Relaxed structures: SrY4In5

Films of SrY4In5 were cut with (110) or (101) faces. Each has the bulk's composition, and bare surfaces. Indices refer to the conventional cell of the ordered crystal (P4/mmm). On the cubic axes of the simpler crystal in which Sr and Y aren't told apart, (110) is of the type {110} and (101) is of the type {510}. The in-plane lattice was held at the bulk's, and all atoms relaxed.

The (101) surface of SrY4In5 (P4/mmm), 11.1 Å film, relaxed in r2SCAN:
30
Lattice="19.3817 0 0 0 3.8212 0 0 0 23.3616" pbc="T T F"
In 2.045 1.911 6.646
Y 10.92 0 6.691
Y 14.571 0 7.354
In 5.265 1.911 7.434
Sr 18.752 0 7.646
In 8.653 1.911 7.566
In 12.445 1.911 8.721
Y 3.207 0 8.877
In 16.283 1.911 9.173
Y 6.81 0 9.432
Y 10.259 0 10.137
In 0.952 1.911 10.138
Y 14.089 0 10.912
In 4.654 1.911 11.085
Sr 17.887 0 11.681
In 8.196 1.911 11.681
In 11.738 1.911 12.276
Y 2.304 0 12.449
Y 6.134 0 13.225
In 15.44 1.911 13.224
Y 9.583 0 13.93
In 0.109 1.911 14.188
Y 13.185 0 14.485
In 3.947 1.911 14.641
Sr 17.022 0 15.716
In 7.74 1.911 15.796
In 11.127 1.911 15.927
Y 1.822 0 16.008
Y 5.473 0 16.671
In 14.347 1.911 16.716

The (101) surface of SrY4In5 (P4/mmm), 11.1 Å film, relaxed in PBEsol:
30
Lattice="19.17 0 0 0 3.7641 0 0 0 23.3616" pbc="T T F"
In 2.042 1.882 6.718
Y 10.834 0 6.753
Y 14.416 0 7.402
In 5.212 1.882 7.473
In 8.56 1.882 7.612
Sr 18.513 0 7.689
In 12.327 1.882 8.784
Y 3.177 0 8.932
In 16.099 1.882 9.235
Y 6.73 0 9.469
Y 10.134 0 10.136
In 0.907 1.882 10.138
Y 13.939 0 10.939
In 4.612 1.882 11.114
Sr 17.692 0 11.681
In 8.107 1.882 11.681
In 11.601 1.882 12.248
Y 2.274 0 12.422
Y 6.08 0 13.225
In 15.306 1.882 13.223
Y 9.484 0 13.892
In 0.114 1.882 14.126
Y 13.036 0 14.43
In 3.886 1.882 14.578
Sr 16.87 0 15.673
In 7.654 1.882 15.749
In 11.001 1.882 15.889
Y 1.797 0 15.959
Y 5.379 0 16.609
In 14.171 1.882 16.644
